Relaxed structures: Mo2O3S3

Hydrostatic pressure was applied to Mo2O3S3. The atoms and the lattice relaxed at each pressure.

Mo2O3S3 (C2/m), at 2.5 GPa, relaxed in PBEsol (VASP):
{"group": "C2/m", "cell": {"a": 8.413, "b": 9.274, "c": 3.743, "beta": 90.01}, "sites": [["Mo", "4i", 0.2222, 0.5, 0.0027], ["O", "2b", 0, 0.5, 0], ["O", "4i", 0.2207, 0.5, 0.5011], ["S", "2a", 0, 0, 0], ["S", "4e", 0.25, 0.25, 0]]}

Mo2O3S3 (C2/m), at 5 GPa, relaxed in PBEsol (VASP):
{"group": "C2/m", "cell": {"a": 8.365, "b": 9.216, "c": 3.727, "beta": 90.01}, "sites": [["Mo", "4i", 0.2225, 0.5, 0.0014], ["O", "2b", 0, 0.5, 0], ["O", "4i", 0.2207, 0.5, 0.5006], ["S", "2a", 0, 0, 0], ["S", "4e", 0.25, 0.25, 0]]}

Mo2O3S3 (C2/m), at 7.5 GPa, relaxed in PBEsol (VASP):
{"group": "C2/m", "cell": {"a": 8.322, "b": 9.163, "c": 3.712, "beta": 90.01}, "sites": [["Mo", "4i", 0.2228, 0.5, 0.0024], ["O", "2b", 0, 0.5, 0], ["O", "4i", 0.2207, 0.5, 0.5011], ["S", "2a", 0, 0, 0], ["S", "4e", 0.25, 0.25, 0]]}
